Relaxed structures from a DFT study of Sn on B's site in BP (F-43m)

They can include metastable forms, forms that only their symmetry keeps from distorting, and reference structures, such as a clean host or a free molecule. Many lattices were held, and may come from another functional.

A supercell with the defect (31 B, 32 P and 1 Sn atoms, charge +1), relaxed in r2SCAN:
64
Lattice="0 9.0641 0 -9.0641 0 0 0 0 9.0641" pbc="T T T"
B -4.532 0 0
Sn 0 0 0
B -2.321 2.321 0.001
B -4.532 4.532 0
B 0 4.532 0
B -6.743 6.743 0.001
P -3.407 1.132 1.132
P -5.636 3.428 1.131
P -1.132 3.407 1.132
P -3.428 5.636 1.131
P -7.932 5.657 1.132
P -5.657 7.932 1.132
P -7.728 1.336 1.336
P -1.336 7.728 1.336
B -2.32 0.001 2.32
B -4.529 2.269 2.268
B -0.001 2.321 2.32
B -6.795 4.535 2.268
B -2.269 4.529 2.268
B -9.063 6.743 2.32
B -4.535 6.795 2.268
B -6.743 9.063 2.32
P -5.636 1.131 3.428
P -1.132 1.132 3.407
P -7.933 3.428 3.428
P -3.399 3.399 3.399
P -1.131 5.636 3.428
P -5.665 5.665 3.399
P -7.932 7.932 3.407
P -3.428 7.933 3.428
B -4.532 0 4.532
B 0 0 4.532
B -6.795 2.269 4.535
B -2.269 2.269 4.529
B -4.532 4.532 4.532
B 0 4.532 4.532
B -6.795 6.795 4.529
B -2.269 6.795 4.535
P -3.428 1.131 5.636
P -1.131 3.428 5.636
P -7.933 5.636 5.636
P -5.636 7.933 5.636
P -7.932 1.132 5.657
P -5.665 3.399 5.665
P -3.399 5.665 5.665
P -1.132 7.932 5.657
B -6.743 0.001 6.743
B -9.063 2.321 6.743
B -0.001 6.743 6.743
B -2.321 9.063 6.743
B -4.535 2.269 6.795
B -6.795 4.529 6.795
B -2.268 4.535 6.795
B -4.529 6.795 6.795
P -1.336 1.336 7.728
P -7.728 7.728 7.728
P -5.657 1.132 7.931
P -7.932 3.407 7.931
P -3.428 3.428 7.933
P -5.636 5.636 7.933
P -1.132 5.657 7.931
P -3.407 7.932 7.931
B -6.743 2.321 9.063
B -2.32 6.743 9.063

A supercell with the defect (107 B, 108 P and 1 Sn atoms, charge +1), relaxed in r2SCAN:
216
Lattice="0 13.5962 0 -13.5962 0 0 0 0 13.5962" pbc="T T T"
B -4.557 4.557 0
B -9.038 9.038 0
Sn -0.002 13.593 0.001
P -7.926 1.135 1.134
P -3.415 1.132 1.132
P -10.152 3.444 1.133
P -5.67 3.404 1.133
P -1.133 3.414 1.132
P -12.461 5.67 1.134
P -7.92 5.675 1.133
P -3.405 5.669 1.133
P -10.192 7.926 1.133
P -5.677 7.919 1.133
P -1.136 7.925 1.134
P -12.463 10.18 1.132
P -7.926 10.191 1.133
P -3.445 10.15 1.134
P -10.181 12.462 1.132
P -5.671 12.46 1.134
P -12.254 1.342 1.338
P -1.345 12.251 1.343
B -11.266 -0.001 2.328
B -6.798 0 2.267
B -2.331 0 2.329
B -9.051 2.272 2.27
B -4.537 2.27 2.268
B 0 2.33 2.328
B -11.324 4.545 2.27
B -6.797 4.536 2.267
B -2.27 4.537 2.268
B -9.06 6.799 2.267
B -4.536 6.797 2.267
B 0 6.798 2.267
B -11.326 9.058 2.268
B -6.799 9.06 2.267
B -2.272 9.05 2.27
B -9.059 11.326 2.268
B -4.545 11.324 2.27
B 0 11.265 2.329
P -10.152 1.134 3.443
P -5.67 1.133 3.403
P -1.133 1.132 3.414
P -12.462 3.444 3.443
P -7.925 3.404 3.403
P -3.401 3.4 3.399
P -10.192 5.671 3.403
P -5.665 5.664 3.4
P -1.134 5.669 3.403
P -12.462 7.925 3.403
P -7.931 7.93 3.4
P -3.405 7.924 3.404
P -10.196 10.195 3.399
P -5.672 10.19 3.404
P -1.136 10.15 3.444
P -12.463 12.462 3.414
P -7.926 12.461 3.403
P -3.445 12.46 3.444
B 0 0 4.541
B -11.324 2.272 4.543
B -6.797 2.269 4.534
B -2.27 2.27 4.536
B -9.062 4.534 4.532
B -4.533 4.533 4.531
B -11.327 6.799 4.534
B -6.798 6.798 4.532
B -2.269 6.797 4.534
B -9.063 9.063 4.531
B -4.534 9.061 4.533
B -11.326 11.326 4.536
B -6.799 11.327 4.534
B -2.272 11.324 4.543
B -4.558 0.001 4.556
B -0.001 4.557 4.556
B -13.595 9.038 4.556
B -9.038 13.594 4.556
P -12.461 1.135 5.669
P -7.92 1.134 5.675
P -3.405 1.133 5.669
P -10.192 3.404 5.67
P -5.665 3.401 5.664
P -1.134 3.404 5.668
P -12.462 5.675 5.675
P -7.93 5.666 5.665
P -3.402 5.664 5.664
P -10.195 7.93 5.664
P -5.667 7.929 5.665
P -1.135 7.919 5.675
P -12.462 10.191 5.669
P -7.931 10.194 5.664
P -3.405 10.19 5.67
P -10.192 12.461 5.668
P -5.677 12.461 5.675
P -1.136 12.46 5.669
B -11.327 0 6.796
B -6.798 0 6.796
B -2.269 0 6.796
B -9.06 2.269 6.797
B -4.536 2.269 6.795
B 0 2.269 6.796
B -11.327 4.536 6.797
B -6.798 4.533 6.796
B -2.269 4.536 6.795
B -9.062 6.798 6.796
B -4.533 6.798 6.796
B 0 6.798 6.796
B -11.327 9.06 6.795
B -6.798 9.063 6.796
B -2.269 9.06 6.797
B -9.06 11.327 6.795
B -4.536 11.327 6.797
B 0 11.327 6.796
P -10.192 1.134 7.924
P -5.676 1.134 7.919
P -1.136 1.135 7.924
P -12.462 3.404 7.924
P -7.931 3.401 7.929
P -3.405 3.404 7.923
P -10.195 5.665 7.929
P -5.667 5.666 7.928
P -1.135 5.675 7.919
P -12.462 7.919 7.919
P -7.93 7.929 7.928
P -3.402 7.93 7.93
P -10.192 10.191 7.923
P -5.665 10.194 7.93
P -1.135 10.191 7.925
P -12.461 12.46 7.924
P -7.92 12.461 7.919
P -3.405 12.461 7.925
B -9.038 0.001 9.036
B -2.272 2.272 9.049
B -13.594 4.558 9.036
B -0.001 9.038 9.037
B -11.324 11.324 9.049
B -4.557 13.594 9.037
B 0 0 9.051
B -11.325 2.27 9.056
B -6.799 2.269 9.058
B -9.063 4.533 9.061
B -4.534 4.534 9.06
B -11.327 6.797 9.058
B -6.798 6.798 9.061
B -2.269 6.799 9.058
B -9.062 9.062 9.06
B -4.533 9.063 9.061
B -6.797 11.327 9.058
B -2.27 11.326 9.057
P -1.135 3.444 10.15
P -10.152 12.461 10.15
P -12.462 1.133 10.179
P -7.926 1.134 10.19
P -3.445 1.134 10.15
P -10.195 3.4 10.194
P -5.671 3.404 10.19
P -12.462 5.67 10.19
P -7.931 5.665 10.193
P -3.405 5.67 10.19
P -10.192 7.924 10.19
P -5.665 7.93 10.193
P -1.134 7.925 10.19
P -12.462 10.151 10.15
P -7.925 10.191 10.19
P -3.401 10.195 10.194
P -5.67 12.461 10.19
P -1.133 12.462 10.18
B -11.266 0.002 11.264
B -6.798 0 11.325
B -2.33 -0.001 11.264
B -13.594 2.33 11.264
B -9.058 2.27 11.324
B -4.545 2.272 11.322
B -11.326 4.538 11.324
B -6.799 4.536 11.325
B -2.271 4.545 11.322
B -9.06 6.797 11.325
B -4.536 6.799 11.325
B 0 6.798 11.325
B -11.324 9.051 11.322
B -6.797 9.06 11.325
B -2.27 9.058 11.324
B -9.051 11.324 11.322
B -4.537 11.326 11.324
B 0 11.266 11.264
P -1.34 1.342 12.252
P -12.254 12.256 12.252
P -10.18 1.133 12.461
P -5.671 1.135 12.459
P -12.462 3.415 12.461
P -7.926 3.404 12.46
P -3.445 3.444 12.46
P -10.192 5.67 12.46
P -5.676 5.675 12.46
P -1.136 5.67 12.459
P -12.461 7.925 12.459
P -7.92 7.919 12.46
P -3.405 7.925 12.461
P -10.152 10.151 12.46
P -5.67 10.191 12.461
P -1.133 10.18 12.461
P -7.926 12.46 12.459
P -3.415 12.462 12.461
B -9.053 0 13.594
B -4.543 0 13.594
B -11.266 2.33 13.592
B -6.798 2.269 13.594
B -2.33 2.33 13.595
B 0 4.543 13.594
B -9.038 4.558 13.592
B -11.327 6.798 13.594
B -6.798 6.798 13.594
B -2.269 6.798 13.594
B -4.558 9.038 13.593
B 0 9.053 13.594
B -11.266 11.266 13.595
B -6.798 11.327 13.594
B -2.331 11.265 13.594

A supercell with the defect (31 B, 32 P and 1 Sn atoms, charge +1), relaxed in HSE06 with r2SCAN's correction to the forces for the k-mesh:
64
Lattice="0 9.0329 0 -9.0329 0 0 0 0 9.0329" pbc="T T T"
P -3.397 1.126 1.124
P -5.618 3.414 1.123
P -1.13 3.392 1.124
P -7.906 5.635 1.124
P -3.418 5.613 1.123
P -5.639 7.901 1.124
P -7.701 1.33 1.329
P -1.334 7.697 1.329
B -2.311 0.003 2.306
B -4.512 2.26 2.254
B -0.001 2.313 2.306
B -6.771 4.519 2.254
B -2.259 4.513 2.253
B -9.028 6.72 2.306
B -4.518 6.772 2.253
B -6.719 9.03 2.306
P -5.618 1.124 3.412
P -1.13 1.126 3.391
P -7.907 3.414 3.412
P -3.389 3.384 3.383
P -5.647 5.643 3.383
P -1.128 5.613 3.412
P -7.906 7.901 3.391
P -3.418 7.903 3.412
B -9.032 0 4.509
B -4.515 0 4.509
B -6.771 2.26 4.512
B -2.259 2.26 4.507
B -9.031 4.516 4.509
B -4.515 4.516 4.509
B -6.771 6.772 4.507
B -2.259 6.772 4.512
P -7.906 1.125 5.634
P -3.418 1.124 5.612
P -5.647 3.384 5.641
P -1.129 3.414 5.612
P -7.907 5.613 5.612
P -3.389 5.643 5.641
P -5.617 7.903 5.612
P -1.13 7.901 5.633
B -6.719 0.002 6.713
B -9.029 2.312 6.713
B -0.001 6.719 6.713
B -2.312 9.03 6.713
B -4.518 2.26 6.765
B -6.771 4.513 6.765
B -2.259 4.519 6.765
B -4.512 6.772 6.765
P -1.335 1.33 7.695
P -7.701 7.696 7.695
P -5.639 1.125 7.9
P -7.906 3.392 7.9
P -3.418 3.414 7.901
P -5.618 5.613 7.901
P -1.13 5.635 7.9
P -3.397 7.901 7.9
Sn -9.031 0 9.025
B -4.515 0 9.026
B -6.719 2.312 9.023
B -2.312 2.313 9.029
B -9.031 4.516 9.026
B -4.515 4.516 9.026
B -6.718 6.719 9.029
B -2.311 6.72 9.023

A supercell with the defect (31 B, 32 P and 1 Sn atoms, charge +1), relaxed in PBEsol with r2SCAN's correction to the forces for the k-mesh:
64
Lattice="0 9.0421 0 -9.0421 0 0 0 0 9.0421" pbc="T T T"
P -3.4 1.127 1.125
P -5.623 3.417 1.124
P -1.131 3.395 1.125
P -7.914 5.641 1.125
P -3.422 5.619 1.125
P -5.645 7.909 1.125
P -7.705 1.336 1.333
P -1.341 7.699 1.335
B -2.314 0.004 2.308
B -4.517 2.262 2.256
B -0.003 2.315 2.308
B -6.778 4.523 2.256
B -2.261 4.518 2.256
B -9.037 6.727 2.308
B -4.522 6.779 2.256
B -6.726 9.037 2.308
P -5.623 1.125 3.416
P -1.131 1.127 3.394
P -7.915 3.417 3.416
P -3.392 3.388 3.386
P -5.653 5.648 3.386
P -1.13 5.619 3.416
P -7.914 7.909 3.394
P -3.422 7.91 3.416
B -9.041 0 4.514
B -4.52 -0.001 4.514
B -6.778 2.262 4.516
B -2.261 2.262 4.511
B -9.041 4.521 4.514
B -4.52 4.521 4.514
B -6.778 6.779 4.511
B -2.261 6.779 4.517
P -7.913 1.127 5.639
P -3.422 1.125 5.617
P -5.653 3.388 5.647
P -1.13 3.417 5.617
P -7.915 5.619 5.617
P -3.392 5.648 5.647
P -5.623 7.91 5.617
P -1.131 7.909 5.639
B -6.725 0.005 6.72
B -9.036 2.315 6.72
B -0.003 6.727 6.72
B -2.314 9.038 6.72
B -4.522 2.263 6.772
B -6.778 4.518 6.772
B -2.261 4.524 6.772
B -4.517 6.779 6.772
P -1.339 1.336 7.699
P -7.705 7.702 7.699
P -5.645 1.127 7.908
P -7.913 3.396 7.908
P -3.422 3.417 7.909
P -5.623 5.619 7.909
P -1.131 5.641 7.908
P -3.4 7.91 7.908
B -4.52 0 9.035
B -6.725 2.315 9.03
B -2.314 2.315 9.039
B -9.041 4.521 9.035
B -4.52 4.521 9.035
B -6.726 6.727 9.039
B -2.314 6.727 9.031
Sn 0 9.041 9.036
